Relaxed structures: Zr2Co2Sn

Films of Zr2Co2Sn with (100) faces were cut to different thicknesses. Each has the bulk's composition, and bare surfaces. Indices refer to the conventional cell of the ordered crystal (Cmmm). The in-plane lattice was held at the bulk's, and all atoms relaxed.

Zr2Co2Sn (Cmmm), relaxed in LDA (SIESTA):
{"group": "Cmmm", "cell": {"a": 3.833, "b": 13.26, "c": 3.274}, "sites": [["Co", "4j", 0, 0.3078, 0.5], ["Sn", "2c", 0, 0.5, 0.5], ["Zr", "4i", 0, 0.1461, 0]]}

The (100) surface of Zr2Co2Sn (Cmmm), 3.9 Å film, relaxed in r2SCAN (our DFT code):
10
Lattice="13.4575 0 0 0 3.2695 0 0 0 14.937" pbc="T T F"
Sn 0 1.635 6.509
Co 2.558 1.635 6.508
Co 10.899 1.635 6.508
Zr 4.675 0 6.691
Zr 8.783 0 6.691
Zr 2.054 0 8.246
Zr 11.404 0 8.246
Co 4.171 1.635 8.429
Sn 6.729 1.635 8.428
Co 9.287 1.635 8.429

The (100) surface of Zr2Co2Sn (Cmmm), 3.9 Å film, relaxed in PBEsol (our DFT code):
10
Lattice="13.3699 0 0 0 3.2854 0 0 0 14.937" pbc="T T F"
Sn 0 1.643 6.517
Co 2.535 1.643 6.521
Co 10.835 1.643 6.521
Zr 4.646 0 6.699
Zr 8.724 0 6.699
Zr 2.039 0 8.238
Zr 11.331 0 8.238
Co 4.15 1.643 8.416
Sn 6.685 1.643 8.42
Co 9.22 1.643 8.416

The (100) surface of Zr2Co2Sn (Cmmm), 3.9 Å film, relaxed in LDA (SIESTA):
10
Lattice="13.2614 0 0 0 3.2732 0 0 0 14.937" pbc="T T F"
Sn 0 1.637 6.481
Co 2.516 1.637 6.535
Co 10.746 1.637 6.535
Zr 4.609 0 6.709
Zr 8.652 0 6.709
Zr 2.022 0 8.228
Zr 11.24 0 8.228
Co 4.115 1.637 8.402
Co 9.146 1.637 8.402
Sn 6.631 1.637 8.456

The (100) surface of Zr2Co2Sn (Cmmm), 5.8 Å film, relaxed in r2SCAN (our DFT code):
15
Lattice="13.4575 0 0 0 3.2695 0 0 0 16.8739" pbc="T T F"
Sn 0 1.635 6.376
Co 2.576 1.635 6.504
Co 10.881 1.635 6.504
Zr 4.656 0 6.645
Zr 8.801 0 6.645
Zr 1.953 0 8.437
Zr 11.504 0 8.437
Co 4.133 1.635 8.437
Sn 6.729 1.635 8.437
Co 9.325 1.635 8.437
Zr 4.656 0 10.228
Zr 8.801 0 10.228
Co 2.576 1.635 10.37
Co 10.881 1.635 10.37
Sn 0 1.635 10.498

The (100) surface of Zr2Co2Sn (Cmmm), 5.8 Å film, relaxed in PBEsol (our DFT code):
15
Lattice="13.3699 0 0 0 3.2854 0 0 0 16.8739" pbc="T T F"
Sn 0 1.643 6.47
Co 2.576 1.643 6.545
Co 10.794 1.643 6.545
Zr 4.627 0 6.663
Zr 8.743 0 6.663
Zr 1.949 0 8.437
Zr 11.421 0 8.437
Co 4.128 1.643 8.437
Sn 6.685 1.643 8.437
Co 9.242 1.643 8.437
Zr 4.627 0 10.211
Zr 8.743 0 10.211
Co 2.576 1.643 10.329
Co 10.794 1.643 10.329
Sn 0 1.643 10.404

The (100) surface of Zr2Co2Sn (Cmmm), 5.8 Å film, relaxed in LDA (SIESTA):
15
Lattice="13.2614 0 0 0 3.2732 0 0 0 16.8739" pbc="T T F"
Sn 0 1.637 6.439
Co 2.552 1.637 6.568
Co 10.709 1.637 6.568
Zr 4.567 0 6.676
Zr 8.694 0 6.676
Zr 1.912 0 8.437
Zr 11.349 0 8.437
Co 4.083 1.637 8.437
Sn 6.631 1.637 8.437
Co 9.179 1.637 8.437
Zr 4.567 0 10.198
Zr 8.694 0 10.198
Co 2.552 1.637 10.306
Co 10.709 1.637 10.306
Sn 0 1.637 10.435

The (100) surface of Zr2Co2Sn (Cmmm), 7.7 Å film, relaxed in r2SCAN (our DFT code):
20
Lattice="13.4575 0 0 0 3.2695 0 0 0 18.8109" pbc="T T F"
Sn 0 1.635 6.326
Co 2.555 1.635 6.494
Co 10.903 1.635 6.494
Zr 4.557 0 6.628
Zr 8.9 0 6.628
Sn 6.729 1.635 8.275
Zr 1.888 0 8.401
Zr 11.569 0 8.401
Co 4.132 1.635 8.446
Co 9.325 1.635 8.446
Zr 4.84 0 10.41
Zr 8.617 0 10.41
Co 2.596 1.635 10.365
Co 10.861 1.635 10.365
Sn 0 1.635 10.535
Zr 2.171 0 12.182
Zr 11.286 0 12.182
Co 4.174 1.635 12.317
Co 9.283 1.635 12.317
Sn 6.729 1.635 12.485

The (100) surface of Zr2Co2Sn (Cmmm), 7.7 Å film, relaxed in PBEsol (our DFT code):
20
Lattice="13.3699 0 0 0 3.2854 0 0 0 18.8109" pbc="T T F"
Sn 0 1.643 6.364
Co 2.537 1.643 6.547
Co 10.833 1.643 6.547
Zr 4.523 0 6.687
Zr 8.847 0 6.687
Sn 6.685 1.643 8.292
Zr 1.848 0 8.419
Zr 11.522 0 8.419
Co 4.097 1.643 8.475
Co 9.273 1.643 8.475
Co 2.588 1.643 10.336
Co 10.782 1.643 10.336
Zr 4.837 0 10.392
Zr 8.533 0 10.392
Sn 0 1.643 10.519
Zr 2.162 0 12.124
Zr 11.208 0 12.124
Co 4.148 1.643 12.263
Co 9.222 1.643 12.263
Sn 6.685 1.643 12.447

The (100) surface of Zr2Co2Sn (Cmmm), 7.7 Å film, relaxed in LDA (SIESTA):
20
Lattice="13.2614 0 0 0 3.2732 0 0 0 18.8109" pbc="T T F"
Sn 0 1.637 6.378
Co 2.517 1.637 6.589
Co 10.745 1.637 6.589
Zr 4.465 0 6.701
Zr 8.796 0 6.701
Sn 6.631 1.637 8.27
Zr 1.826 0 8.443
Zr 11.435 0 8.443
Co 4.055 1.637 8.485
Co 9.206 1.637 8.485
Co 2.575 1.637 10.326
Co 10.686 1.637 10.326
Zr 4.805 0 10.368
Zr 8.457 0 10.368
Sn 0 1.637 10.541
Zr 2.166 0 12.11
Zr 11.096 0 12.11
Co 4.114 1.637 12.222
Co 9.147 1.637 12.222
Sn 6.631 1.637 12.432
